Relaxed structures: ZrBeSi

One point defect at a time was put into strained ZrBeSi: Si vacancy; Be-on-Si antisite. The perfect cell has 24 atoms. Its lattice was held, and the atoms relaxed.

ZrBeSi (Cmcm), under +0.75% of biaxial strain in the (10-10) plane (on the ordered crystal's own axes), relaxed in PBEsol (GPAW):
{"group": "Cmcm", "cell": {"a": 3.743, "b": 6.414, "c": 7.211}, "sites": [["Be", "4c", 0, 0.3321, 0.75], ["Si", "4c", 0, 0.3334, 0.25], ["Zr", "4a", 0, 0, 0]]}

ZrBeSi (Cmcm), under +0.75% of biaxial strain in the (10-10) plane (on the ordered crystal's own axes), relaxed in LDA (VASP):
{"group": "Cmcm", "cell": {"a": 3.743, "b": 6.35, "c": 7.211}, "sites": [["Be", "4c", 0, 0.331, 0.75], ["Si", "4c", 0, 0.3333, 0.25], ["Zr", "4a", 0, 0, 0]]}

A neutral Si vacancy in ZrBeSi (Cmcm), under +0.75% of biaxial strain in the (10-10) plane (on the ordered crystal's own axes), 24-atom cell, relaxed in PBEsol (GPAW):
{"group": "Fmm2", "cell": {"a": 7.486, "b": 14.422, "c": 12.829}, "sites": [["Be", "4a", 0, 0, 0.0409], ["Be", "4a", 0, 0, 0.5543], ["Be", "8b", 0.25, 0.25, 0.4584], ["Be", "8c", 0, 0.2462, 0.7089], ["Be", "8d", 0.2355, 0, 0.7864], ["Si", "4a", 0, 0, 0.2094], ["Si", "8b", 0.25, 0.25, 0.2912], ["Si", "8c", 0, 0.2479, 0.5419], ["Si", "8d", 0.2473, 0, 0.4577], ["Zr", "8c", 0, 0.124, 0.3743], ["Zr", "8c", 0, 0.1252, 0.8789], ["Zr", "16e", 0.2414, 0.1258, 0.1229]]}

A neutral Si vacancy in ZrBeSi (Cmcm), under +0.75% of biaxial strain in the (10-10) plane (on the ordered crystal's own axes), 24-atom cell, relaxed in LDA (VASP):
{"group": "Fmm2", "cell": {"a": 7.486, "b": 14.422, "c": 12.701}, "sites": [["Be", "4a", 0, 0, 0.0403], ["Be", "4a", 0, 0, 0.5543], ["Be", "8b", 0.25, 0.25, 0.4588], ["Be", "8c", 0, 0.2465, 0.7094], ["Be", "8d", 0.2389, 0, 0.7865], ["Si", "4a", 0, 0, 0.2091], ["Si", "8b", 0.25, 0.25, 0.291], ["Si", "8c", 0, 0.2478, 0.5418], ["Si", "8d", 0.2475, 0, 0.458], ["Zr", "8c", 0, 0.1241, 0.3744], ["Zr", "8c", 0, 0.1248, 0.8781], ["Zr", "16e", 0.2407, 0.126, 0.123]]}

A neutral Be-on-Si antisite in ZrBeSi (Cmcm), under +0.75% of biaxial strain in the (10-10) plane (on the ordered crystal's own axes), 24-atom cell, relaxed in PBEsol (GPAW):
{"group": "Fmm2", "cell": {"a": 7.486, "b": 14.422, "c": 12.829}, "sites": [["Be", "4a", 0, 0, 0.0413], ["Be", "4a", 0, 0, 0.5467], ["Be", "4a", 0, 0, 0.7084], ["Be", "8b", 0.25, 0.25, 0.4588], ["Be", "8c", 0, 0.2481, 0.7089], ["Be", "8d", 0.2422, 0, 0.7885], ["Si", "4a", 0, 0, 0.2095], ["Si", "8b", 0.25, 0.25, 0.2916], ["Si", "8c", 0, 0.2491, 0.0417], ["Si", "8d", 0.2482, 0, 0.4577], ["Zr", "8c", 0, 0.1241, 0.8744], ["Zr", "8c", 0, 0.1249, 0.3749], ["Zr", "16e", 0.2497, 0.1244, 0.6253]]}

A neutral Be-on-Si antisite in ZrBeSi (Cmcm), under +0.75% of biaxial strain in the (10-10) plane (on the ordered crystal's own axes), 24-atom cell, relaxed in LDA (VASP):
{"group": "Fmm2", "cell": {"a": 7.486, "b": 14.422, "c": 12.701}, "sites": [["Be", "4a", 0, 0, 0.0408], ["Be", "4a", 0, 0, 0.5463], ["Be", "4a", 0, 0, 0.7086], ["Be", "8b", 0.25, 0.25, 0.4592], ["Be", "8c", 0, 0.2483, 0.7093], ["Be", "8d", 0.2423, 0, 0.7881], ["Si", "4a", 0, 0, 0.2094], ["Si", "8b", 0.25, 0.25, 0.2916], ["Si", "8c", 0, 0.2489, 0.0417], ["Si", "8d", 0.2482, 0, 0.4578], ["Zr", "8c", 0, 0.124, 0.8741], ["Zr", "8c", 0, 0.1249, 0.375], ["Zr", "16e", 0.2494, 0.1243, 0.6254]]}
